Computed properties of Li4SnS3O (Cmc21)

This crystal was built from Li4GeO4 (Cmcm) by replacing 75% of the O by S in an ordered pattern, then replacing Ge by Sn.

The geometry is from PBE (VASP, 520 eV cutoff) under symmetry constraints. Single-point runs followed with the hybrid HSE06@PBE (GPAW) and r2SCAN (GPAW). Values from the machine-learned potential SevenNet-l3i5 follow a separate relaxation.

Computing times, on virtual CPUs of a shared server
Method | k-points | One run
PBE (VASP) | 3×3×3 | not given
r2SCAN (GPAW) | 3×3×3 | 3.9 min on 4 CPUs
HSE06@PBE (GPAW) | 2×2×2 | 1.9 min on 4 CPUs
SevenNet-l3i5 | n/a | 1.1 s on 1 CPU
One run is the wall time to compute the 18-atom cell from scratch, at fixed geometry with those k-points, plus any analysis of its bands, orbitals and charges, which differs between methods.

The formation energy's elemental references include the S8 molecule.

Band gap (eV): PBE gives 1.75, HSE06@PBE gives 2.75, r2SCAN gives 2.14
Formation energy (eV/atom): PBE gives −1.221, SevenNet-l3i5 gives −1.210
Volume per atom (Å³): PBE gives 17.63, SevenNet-l3i5 gives 17.73
Bulk modulus (GPa): SevenNet-l3i5 gives 38
Harmonic-mean electron mass (m_e): PBE gives 0.529
Harmonic-mean hole mass (m_e): PBE gives 1.00

In PBE the gap is direct; the valence edge is mainly S p; the conduction edge is mainly S p and Sn s.

At 0 K, SevenNet-l3i5 finds no imaginary vibration in a supercell of 72 atoms.

{"space_group": "Cmc21 (No. 36)", "abc_angstrom": [9.712, 8.835, 7.396], "angles": [90, 90, 90], "sites": [["Li", "8b", 0.3653, 0.2354, 0.2182], ["Li", "8b", 0.1404, 0.0346, 0.499], ["S", "8b", 0.2101, 0.4733, 0.2563], ["S", "4a", 0, 0.186, 0.0057], ["O", "4a", 0, 0.2051, 0.5144], ["Sn", "4a", 0, 0.3306, 0.2829]]}

Sn has 1 O at 2.04 and 3 S at 2.41 to 2.42 Å.